Relaxed structures: HfZr2N3

One point defect at a time was put into HfZr2N3: N vacancy (site 1 of 6); N vacancy (site 6 of 6). The perfect cell has 36 atoms. Its lattice was held, and the atoms relaxed.

HfZr2N3 (Cm), relaxed in PBEsol:
{"group": "Cm", "cell": {"a": 12.139, "b": 3.151, "c": 7.698, "beta": 108.11}, "sites": [["Hf", "2a", 0.0277, 0.5, 0.8056], ["Hf", "2a", 0.1942, 0, 0.1385], ["N", "2a", 0.0009, 0, 0.9989], ["N", "2a", 0.0009, 0.5, 0.5024], ["N", "2a", 0.1653, 0, 0.8343], ["N", "2a", 0.1665, 0.5, 0.3304], ["N", "2a", 0.3317, 0.5, 0.1655], ["N", "2a", 0.3347, 0, 0.6687], ["Zr", "2a", 0.1393, 0, 0.5277], ["Zr", "2a", 0.3054, 0.5, 0.8612], ["Zr", "2a", 0.3614, 0.5, 0.4725], ["Zr", "2a", 0.472, 0, 0.1944]]}

A neutral N vacancy (site 1 of 6) in HfZr2N3 (Cm), 36-atom cell, relaxed in r2SCAN:
35
Lattice="6.1162 -4.7577 -0.0074 6.1162 4.7577 -0.0074 -2.4114 0 7.3696" pbc="T T T"
Hf 8.164 -1.596 1.001
Hf 2.071 0 1.04
Hf 8.164 1.596 1.001
N 3.652 -1.586 1.212
N 9.827 0 1.18
N 3.652 1.586 1.212
Zr 5.309 -3.142 1.443
Zr 5.31 0 1.428
Zr 5.309 3.142 1.443
N 7.368 -3.157 2.444
N 7.376 0 2.412
N 7.368 3.157 2.444
Zr 3.278 -1.583 3.48
Zr 9.41 0 3.474
Zr 3.278 1.583 3.48
N 4.916 -3.173 3.699
N 4.916 0 3.698
N 4.916 3.173 3.699
Zr 6.549 -1.582 3.876
Zr 0.418 0 3.881
Zr 6.549 1.582 3.876
N 2.473 -3.157 4.903
N 2.467 0 4.933
N 2.473 3.157 4.903
Hf 4.521 -3.142 5.907
Hf 4.505 0 5.929
Hf 4.521 3.142 5.907
N 6.122 -1.587 6.142
N 6.122 1.587 6.142
N -0.07 0 6.186
Zr 7.755 0 6.306
Zr 1.654 -1.597 6.351
Zr 1.654 1.597 6.351
N 3.721 -1.556 7.352
N 3.721 1.556 7.352

A neutral N vacancy (site 1 of 6) in HfZr2N3 (Cm), 36-atom cell, relaxed in PBEsol:
35
Lattice="6.0694 -4.7268 -0.0037 6.0694 4.7268 -0.0037 -2.3886 0 7.3178" pbc="T T T"
Hf 8.104 -1.583 1
Hf 2.065 0 1.033
Hf 8.104 1.583 1
N 3.63 -1.574 1.21
N 9.759 0 1.179
N 3.63 1.574 1.21
Zr 5.259 -3.119 1.443
Zr 5.271 0 1.42
Zr 5.259 3.119 1.443
N 7.308 -3.142 2.427
N 7.318 0 2.404
N 7.308 3.142 2.427
Zr 3.254 -1.573 3.459
Zr 9.34 0 3.453
Zr 3.254 1.573 3.459
N 4.881 -3.15 3.673
N 4.881 0 3.671
N 4.881 3.15 3.673
Zr 6.503 -1.572 3.853
Zr 0.417 0 3.857
Zr 6.503 1.572 3.853
N 2.458 -3.142 4.877
N 2.451 0 4.898
N 2.458 3.142 4.877
Hf 4.496 -3.119 5.864
Hf 4.474 0 5.891
Hf 4.496 3.119 5.864
N 6.082 -1.576 6.099
N -0.06 0 6.141
N 6.082 1.576 6.099
Zr 1.644 -1.584 6.308
Zr 7.688 0 6.27
Zr 1.644 1.584 6.308
N 3.694 -1.557 7.306
N 3.694 1.557 7.306

A neutral N vacancy (site 6 of 6) in HfZr2N3 (Cm), 36-atom cell, relaxed in r2SCAN:
35
Lattice="6.1162 -4.7577 -0.0074 6.1162 4.7577 -0.0074 -2.4114 0 7.3696" pbc="T T T"
Hf 8.158 -1.586 1.045
Hf 2.053 0.006 1.01
Hf 8.169 1.58 1.002
N 3.668 -1.586 1.206
N 9.78 0.01 1.222
N 3.664 1.576 1.229
Zr 5.319 -3.175 1.42
Zr 5.319 0.003 1.42
Zr 5.292 3.172 1.425
N 1.242 -1.586 2.428
N 7.359 0.005 2.421
N 1.243 1.581 2.428
Zr 3.295 -1.586 3.477
Zr 9.383 0.002 3.475
Zr 3.267 1.584 3.482
N 4.909 -3.182 3.683
N 4.909 0.01 3.683
N 4.902 3.172 3.705
Zr 6.539 -1.586 3.848
Zr 0.421 0.006 3.895
Zr 6.537 1.58 3.888
N 2.484 -3.17 4.922
N 8.535 -1.586 4.947
N 2.484 -0.002 4.922
Hf 4.491 -3.2 5.925
Hf 4.491 0.028 5.925
Hf 4.5 3.172 5.938
N 0.007 -0.021 6.147
N 6.123 1.607 6.14
Zr 1.671 -1.586 6.333
Zr 7.786 0.027 6.346
Zr 1.67 1.559 6.353
N 3.802 -1.586 7.311
N -2.392 -0.003 7.361
N 3.724 1.588 7.353

A neutral N vacancy (site 6 of 6) in HfZr2N3 (Cm), 36-atom cell, relaxed in PBEsol:
35
Lattice="6.0694 -4.7268 -0.0037 6.0694 4.7268 -0.0037 -2.3886 0 7.3178" pbc="T T T"
Hf 8.092 -1.576 1.048
Hf 2.036 0.004 1.005
Hf 8.106 1.571 1.002
N 3.642 -1.576 1.204
N 9.706 0.006 1.214
N 3.636 1.57 1.218
Zr 5.278 -3.154 1.414
Zr 5.278 0.002 1.414
Zr 5.254 3.151 1.419
N 1.233 -1.576 2.417
N 7.303 0.005 2.413
N 1.233 1.571 2.416
Zr 3.27 -1.576 3.455
Zr 9.315 0.002 3.457
Zr 3.245 1.574 3.461
N 4.877 -3.157 3.664
N 4.877 0.006 3.664
N 4.87 3.151 3.677
Zr 6.499 -1.576 3.82
Zr 0.422 0.005 3.868
Zr 6.491 1.571 3.864
N 2.465 -3.149 4.887
N 8.47 -1.576 4.917
N 2.465 -0.002 4.887
Hf 4.455 -3.18 5.888
Hf 4.455 0.029 5.888
Hf 4.469 3.151 5.899
N 0.014 -0.012 6.103
N 6.084 1.588 6.1
Zr 1.661 -1.576 6.292
Zr 7.739 0.028 6.304
Zr 1.669 1.548 6.308
N 3.771 -1.576 7.266
N -2.373 -0.002 7.311
N 3.696 1.578 7.308
